Tetragonal GaSc4N5 from first principles

This crystal was built from GaAl4N5 (I-4; itself made from AlN by substitution) by replacing Al by Sc.

How was it computed?
The geometry is from HSE06 (our DFT code, 420 eV cutoff) under symmetry constraints. Values from r2SCAN (our DFT code), the machine-learned potential PET-MAD-S 1.6 and the hybrid HISS (our DFT code) follow a separate relaxation.

Computing times, on virtual CPUs of a shared Intel Xeon server
Method | k-points | One run
HSE06 (our DFT code) | 4×4×4 | 3.2 min on 1 CPU
r2SCAN (our DFT code) | 7×7×7 | 2.4 min on 1 CPU
HISS (our DFT code) | 4×4×4 | 2.4 min on 1 CPU
HSE06+BSE (VASP) | 6×6×6 | not given
PET-MAD-S 1.6 | n/a | under 1 s on 1 CPU
One run is the wall time to compute the 10-atom cell from scratch, at fixed geometry with those k-points, plus any analysis of its bands, orbitals and charges, which differs between methods. Semilocal runs correct the energies, forces and stresses of HSE06 (our DFT code) and HISS (our DFT code) for a coarse k-mesh, and a single run's time leaves them out. The time of a method with +BSE in its name includes its semilocal bands and screening, but not the run whose gap it borrows.

HISS is a doubly range-separated hybrid on PBE, with exact exchange only at middle range. The HSE06 k-mesh is coarse, which can put its gap about 0.05 eV off.

Where are the atoms?
{"space_group": "I-4 (No. 82)", "abc_angstrom": [7.579, 7.579, 4.793], "angles": [90, 90, 90], "sites": [["N", "2d", 0.5, 0, 0.25], ["N", "8g", 0.3063, 0.4048, 0.2623], ["Sc", "8g", 0.3991, 0.2028, 0.0018], ["Ga", "2a", 0, 0, 0]]}

Sc has 4 N at 2.09 to 2.10 Å; Ga has 4 N at 1.99 Å.

What does the calculation predict?
Property | HSE06 | r2SCAN | PET-MAD-S 1.6 | HISS
Band gap (eV) | 3.89 | 3.05 | n/a | 4.49
Formation energy (eV/atom) | −1.471 | −1.569 | −1.605 | n/a
Volume per atom (Å³) | 13.77 | 13.81 | 13.82 | 13.66
Bulk modulus (GPa) | n/a | n/a | 143 | 166
Harmonic-mean electron mass (m_e) | n/a | 1.901 | n/a | n/a
Harmonic-mean hole mass (m_e) | n/a | 2.73 | n/a | 3.07
Shear modulus (GPa) | n/a | n/a | 44 | 56
Debye temperature from elasticity (K) | n/a | n/a | 474 | 530

In HSE06 the gap is nearly direct. Excitons were added by the Bethe-Salpeter equation (HSE06+BSE, in VASP), on PBEsol bands moved rigidly to the gap of HSE06. In tests, such excitons' binding energies lay up to 35% above those of published calculations. The ions are held still. In a polar crystal their screening weakens the real binding, at times severalfold if it is well under 1 eV. The equation's k-mesh and limited bands can put its refractive index 5% off, or 10% near the absorption edge. HSE06's gap is often 1 to 3 eV too narrow in a wide-gap crystal, and about 1 eV in a thin film, which puts the excitons too low by as much, and an index up to 15% too high. In HSE06+BSE, the lowest direct exciton's binding energy is 0.31 eV and the mean refractive index at 589 nm is 2.64. The binding energy counts from the smallest direct gap, and that exciton is dark or weak.

What is known of its stability?
At 0 K, HSE06 finds no imaginary vibration at the zone centre.